Crystal record: Co2MnWP2 (Pmn21)

This crystal was derived from CoWP (Pnma) by replacing 50% of the W by Mn in an ordered pattern.

The geometry is from PBE (VASP, 500 eV cutoff) under symmetry constraints. Single-point runs followed with r2SCAN (GPAW). Values from the machine-learned potential MACE-MPA-0 follow a separate relaxation.

Computing times, on virtual CPUs of a shared server
Method | k-points | One run
PBE (VASP) | 5×8×4 | not given
r2SCAN (GPAW) | 5×8×4 | 11 min on 8 CPUs
MACE-MPA-0 | n/a | under 1 s on 1 CPU
One run is the wall time to compute the 12-atom cell from scratch, at fixed geometry with those k-points, plus any analysis of its bands, orbitals and charges, which differs between methods.

The density of states is a broadened average over interpolated bands, and can be 20% or more from the value at the Fermi level itself. The formation energy's elemental references include antiferromagnetic fcc Mn and orthorhombic P. The spins were started parallel, and another order may lie lower.

The crystal is orthorhombic (Pmn21). Its primitive cell in POSCAR format:
Co2MnWP2
1.0
5.8967 0 0
0 3.5623 0
0 0 6.7466
P Co Mn W
4 4 2 2
Direct
0.234 0.25 0.1242
0.7286 0.25 0.3749
0.7714 0.75 0.8749
0.266 0.75 0.6242
0.854 0.25 0.0625
0.3605 0.25 0.4359
0.1395 0.75 0.9359
0.646 0.75 0.5625
0.971 0.25 0.6697
0.529 0.75 0.1697
0.4729 0.25 0.8329
0.0271 0.75 0.3329

Property | PBE | MACE-MPA-0 | r2SCAN
Formation energy (eV/atom) | −0.532 | −0.546 | n/a
Spin moment per atom (μB) | 0.57 | n/a | 0.75
Volume per atom (Å³) | 11.81 | 11.58 | n/a
Bulk modulus (GPa) | n/a | 171 | n/a
Density of states within 0.4 eV of E_F (states/eV per atom) | 0.72 | n/a | 0.46

It has no band gap in PBE, and the states at the Fermi level are mainly Co d, W d and Mn d.

At 0 K, MACE-MPA-0 finds no imaginary vibration in a supercell of 24 atoms. Its PBE energy of mixing from CoWP and CoMnP in the Pnma structure is +24 meV/atom.